Relaxed structures: CaF2

In CaF2, a fraction x of the Ca atoms was replaced by Sr. Every composition used one cell of 12 atoms with 4 of these sites, and the atoms and the lattice relaxed.

SrCa3F8 (Pm-3m), relaxed in PBEsol (VASP):
{"group": "Pm-3m", "cell": {"a": 5.516}, "sites": [["Ca", "3c", 0, 0.5, 0.5], ["F", "8g", 0.256, 0.256, 0.256], ["Sr", "1a", 0, 0, 0]]}

SrCa3F8 (Pm-3m), relaxed in LDA (ABINIT):
{"group": "Pm-3m", "cell": {"a": 5.409}, "sites": [["Ca", "3c", 0, 0.5, 0.5], ["F", "8g", 0.2564, 0.2564, 0.2564], ["Sr", "1a", 0, 0, 0]]}

SrCaF4 (P4/mmm), relaxed in PBEsol (VASP):
{"group": "P4/mmm", "cell": {"a": 3.952, "c": 5.626}, "sites": [["Ca", "1d", 0.5, 0.5, 0.5], ["F", "4i", 0, 0.5, 0.2622], ["Sr", "1a", 0, 0, 0]]}

Sr3CaF8 (Pm-3m), relaxed in PBEsol (VASP):
{"group": "Pm-3m", "cell": {"a": 5.685}, "sites": [["Ca", "1b", 0.5, 0.5, 0.5], ["F", "8g", 0.2562, 0.2562, 0.2562], ["Sr", "3d", 0, 0, 0.5]]}

Sr3CaF8 (Pm-3m), relaxed in LDA (ABINIT):
{"group": "Pm-3m", "cell": {"a": 5.577}, "sites": [["Ca", "1b", 0.5, 0.5, 0.5], ["F", "8g", 0.2566, 0.2566, 0.2566], ["Sr", "3d", 0, 0, 0.5]]}
